Computed properties of HfPt2Se2S3Te (Cm)

HfPt2Se2S3Te was derived from HfPt2Se5Te (Cm; itself made from PtSe2 by substitution) by replacing 60% of the Se by S in an ordered pattern.

VASP relaxed the cell in r2SCAN+D3(BJ), with PBE PAW potentials (S, Se, Te, Hf_pv, Pt), a 450 eV cutoff, Gaussian smearing of 0.1 eV. A copy was also relaxed with PBE+D3(BJ) (VASP).

Computing times, on virtual CPUs of a shared server
Method | k-points | One run
r2SCAN+D3(BJ) (VASP) | 9×6×9 | not given
r2SCAN+D3(BJ) (GPAW) | 9×6×9 | 20 min on 8 CPUs
PBE+D3(BJ) (VASP) | 9×6×9 | not given
r2SCAN+rVV10 (VASP) | 9×6×9 | not given
One run is the wall time to compute the 9-atom cell from scratch, at fixed geometry with those k-points, plus any analysis of its bands, orbitals and charges, which differs between methods.

The density of states is a broadened average over interpolated bands, and can be 20% or more from the value at the Fermi level itself. The orbitals' densities at the program's own Fermi level add up to more than the r2SCAN+D3(BJ) density of states. Two such values in three are over 10% too low, and some by half. The formation energy's elemental references include the S8 molecule.

Formation energy (eV/atom): r2SCAN+D3(BJ) gives −0.771, PBE+D3(BJ) gives −0.668
Volume per atom (Å³): r2SCAN+D3(BJ) gives 22.41, PBE+D3(BJ) gives 21.51
Density of states within 0.4 eV of E_F (states/eV per atom): r2SCAN+D3(BJ) gives 0.15, PBE+D3(BJ) gives 0.19

It has no band gap in r2SCAN+D3(BJ).

Its r2SCAN+D3(BJ) energy of mixing from HfPt2Se5Te and HfPt2S5Te in the Cm structure is −8 meV/atom.

The crystal is monoclinic (Cm). Its primitive cell in extended XYZ format, in Å:
9
Lattice="0 3.663 0 0.1638 0 5.9857 9.2044 -1.8315 0.2707" pbc="T T T"
S 7.35 1.831 4.601
S 4.208 0 4.953
S 1.893 0 1.198
Se 8.343 0 1.754
Se 1.177 1.831 4.539
Te 5.02 1.831 1.893
Hf 6.542 0 6.061
Pt 9.299 1.831 6.155
Pt 3.008 1.831 0.128